Relaxed structures: In2AlBi3

In In2AlBi3, every Al atom was replaced by B, Ga or Au. Each began in the structure of In2AlBi3, and the atoms and the lattice relaxed within its symmetry.

In2AlBi3 (Cm), relaxed in optB88-vdW (VASP):
{"group": "Cm", "cell": {"a": 6.631, "b": 6.09, "c": 9.047, "beta": 103.14}, "sites": [["Al", "2a", 0.1223, 0, 0.6133], ["Bi", "2a", 0.1869, 0.5, 0.6401], ["Bi", "2a", 0.2869, 0, 0.3364], ["Bi", "2a", 0.4771, 0.5, 0.9892], ["In", "2a", 0.2486, 0.5, 0.2619], ["In", "2a", 0.4283, 0, 0.909]]}

In2AlBi3 (Cm), relaxed in MS1 (VASP):
{"group": "Cm", "cell": {"a": 6.483, "b": 6.025, "c": 8.836, "beta": 102.55}, "sites": [["Al", "2a", 0.1239, 0, 0.6224], ["Bi", "2a", 0.1721, 0.5, 0.6351], ["Bi", "2a", 0.2782, 0, 0.3324], ["Bi", "2a", 0.4811, 0.5, 0.9794], ["In", "2a", 0.2514, 0.5, 0.2626], ["In", "2a", 0.4432, 0, 0.9181]]}

In2AlBi3 (Cm), relaxed in HSE12s+SOC (our DFT code):
{"group": "Cm", "cell": {"a": 6.569, "b": 6.034, "c": 8.954, "beta": 101.73}, "sites": [["Al", "2a", 0.1294, 0, 0.6199], ["Bi", "2a", 0.1928, 0.5, 0.6366], ["Bi", "2a", 0.2799, 0, 0.3362], ["Bi", "2a", 0.4745, 0.5, 0.9877], ["In", "2a", 0.2421, 0.5, 0.2622], ["In", "2a", 0.4312, 0, 0.9074]]}

In2BBi3 (Cm), unstable to distortion according to a learned potential, relaxed in HSE12s+SOC (our DFT code):
{"group": "Cm", "cell": {"a": 5.915, "b": 5.626, "c": 9.9, "beta": 103.4}, "sites": [["B", "2a", 0.0521, 0.5, 0.3719], ["Bi", "2a", 0.0203, 0, 0.9985], ["Bi", "2a", 0.1458, 0, 0.3632], ["Bi", "2a", 0.2982, 0.5, 0.5955], ["In", "2a", 0.0836, 0.5, 0.1416], ["In", "2a", 0.4001, 0, 0.7793]]}

In2BBi3 (Cm), unstable to distortion according to a learned potential, relaxed in HSE06 (our DFT code):
{"group": "Cm", "cell": {"a": 5.794, "b": 5.501, "c": 10.191, "beta": 105.33}, "sites": [["B", "2a", 0.0577, 0.5, 0.3665], ["Bi", "2a", 0.0071, 0, 0.9966], ["Bi", "2a", 0.1467, 0, 0.3658], ["Bi", "2a", 0.2986, 0.5, 0.5917], ["In", "2a", 0.0818, 0.5, 0.1433], ["In", "2a", 0.4082, 0, 0.786]]}

In2BBi3 (Cm), unstable to distortion according to a learned potential, relaxed in optB88-vdW (SIESTA):
{"group": "Cm", "cell": {"a": 6.008, "b": 5.696, "c": 10.094, "beta": 103.6}, "sites": [["B", "2a", 0.0564, 0.5, 0.3706], ["Bi", "2a", 0.024, 0, 0.002], ["Bi", "2a", 0.1465, 0, 0.3592], ["Bi", "2a", 0.2922, 0.5, 0.598], ["In", "2a", 0.0873, 0.5, 0.141], ["In", "2a", 0.3935, 0, 0.7791]]}

In2GaBi3 (Cm), relaxed in r2SCAN (our DFT code):
{"group": "Cm", "cell": {"a": 6.575, "b": 6.029, "c": 8.915, "beta": 102.25}, "sites": [["Bi", "2a", 0.1826, 0.5, 0.6404], ["Bi", "2a", 0.2902, 0, 0.335], ["Bi", "2a", 0.4786, 0.5, 0.9886], ["Ga", "2a", 0.1227, 0, 0.6162], ["In", "2a", 0.2482, 0.5, 0.2611], ["In", "2a", 0.4277, 0, 0.9087]]}

In2GaBi3 (Cm), relaxed in HSE12s+SOC (our DFT code):
{"group": "Cm", "cell": {"a": 6.587, "b": 6.079, "c": 8.883, "beta": 101.27}, "sites": [["Bi", "2a", 0.1804, 0.5, 0.6352], ["Bi", "2a", 0.2842, 0, 0.3312], ["Bi", "2a", 0.4762, 0.5, 0.9838], ["Ga", "2a", 0.127, 0, 0.6221], ["In", "2a", 0.2463, 0.5, 0.2635], ["In", "2a", 0.4359, 0, 0.9142]]}

In2GaBi3 (Cm), relaxed in HSE06 (our DFT code):
{"group": "Cm", "cell": {"a": 6.541, "b": 6.089, "c": 8.706, "beta": 100.11}, "sites": [["Bi", "2a", 0.1597, 0.5, 0.634], ["Bi", "2a", 0.2935, 0, 0.321], ["Bi", "2a", 0.4736, 0.5, 0.9747], ["Ga", "2a", 0.1171, 0, 0.6174], ["In", "2a", 0.2677, 0.5, 0.2744], ["In", "2a", 0.4385, 0, 0.9286]]}

In2GaBi3 (Cm), relaxed in optB88-vdW (SIESTA):
{"group": "Cm", "cell": {"a": 6.706, "b": 6.159, "c": 9.031, "beta": 102.27}, "sites": [["Bi", "2a", 0.1715, 0.5, 0.6406], ["Bi", "2a", 0.2944, 0, 0.3309], ["Bi", "2a", 0.4812, 0.5, 0.9859], ["Ga", "2a", 0.1155, 0, 0.6123], ["In", "2a", 0.2561, 0.5, 0.265], ["In", "2a", 0.4312, 0, 0.9152]]}

In2AuBi3 (Cm), unstable to distortion according to a learned potential, relaxed in optB88-vdW (VASP):
{"group": "Cm", "cell": {"a": 6.291, "b": 6.104, "c": 9.515, "beta": 106.19}, "sites": [["Au", "2a", 0.1898, 0, 0.5938], ["Bi", "2a", 0.1994, 0.5, 0.6356], ["Bi", "2a", 0.3135, 0, 0.3022], ["Bi", "2a", 0.3862, 0.5, 0.993], ["In", "2a", 0.321, 0.5, 0.3247], ["In", "2a", 0.34, 0, 0.9007]]}

In2AuBi3 (Cm), unstable to distortion according to a learned potential, relaxed in r2SCAN (our DFT code):
{"group": "Cm", "cell": {"a": 6.229, "b": 6.049, "c": 9.435, "beta": 105.74}, "sites": [["Au", "2a", 0.1888, 0, 0.5942], ["Bi", "2a", 0.1977, 0.5, 0.6344], ["Bi", "2a", 0.316, 0, 0.3057], ["Bi", "2a", 0.3857, 0.5, 0.9925], ["In", "2a", 0.3244, 0.5, 0.3246], ["In", "2a", 0.3373, 0, 0.8986]]}

In2AuBi3 (Cm), unstable to distortion according to a learned potential, relaxed in MS1 (VASP):
{"group": "Cm", "cell": {"a": 6.193, "b": 6.008, "c": 9.32, "beta": 105.49}, "sites": [["Au", "2a", 0.193, 0, 0.5922], ["Bi", "2a", 0.1956, 0.5, 0.6349], ["Bi", "2a", 0.3184, 0, 0.3012], ["Bi", "2a", 0.3795, 0.5, 0.9946], ["In", "2a", 0.3304, 0.5, 0.3283], ["In", "2a", 0.3331, 0, 0.8988]]}

In2AuBi3 (Cm), unstable to distortion according to a learned potential, relaxed in HSE12s+SOC (our DFT code):
{"group": "Cm", "cell": {"a": 6.283, "b": 6.083, "c": 9.39, "beta": 105.56}, "sites": [["Au", "2a", 0.2035, 0, 0.5912], ["Bi", "2a", 0.1981, 0.5, 0.6354], ["Bi", "2a", 0.3183, 0, 0.2949], ["Bi", "2a", 0.3688, 0.5, 0.9962], ["In", "2a", 0.327, 0, 0.898], ["In", "2a", 0.3344, 0.5, 0.3343]]}

In2AuBi3 (Cm), unstable to distortion according to a learned potential, relaxed in HSE06 (our DFT code):
{"group": "Cm", "cell": {"a": 6.241, "b": 6.021, "c": 9.454, "beta": 107.09}, "sites": [["Au", "2a", 0.204, 0, 0.5921], ["Bi", "2a", 0.2081, 0.5, 0.6364], ["Bi", "2a", 0.3088, 0, 0.2992], ["Bi", "2a", 0.3785, 0.5, 0.9951], ["In", "2a", 0.3196, 0.5, 0.3279], ["In", "2a", 0.3311, 0, 0.8993]]}
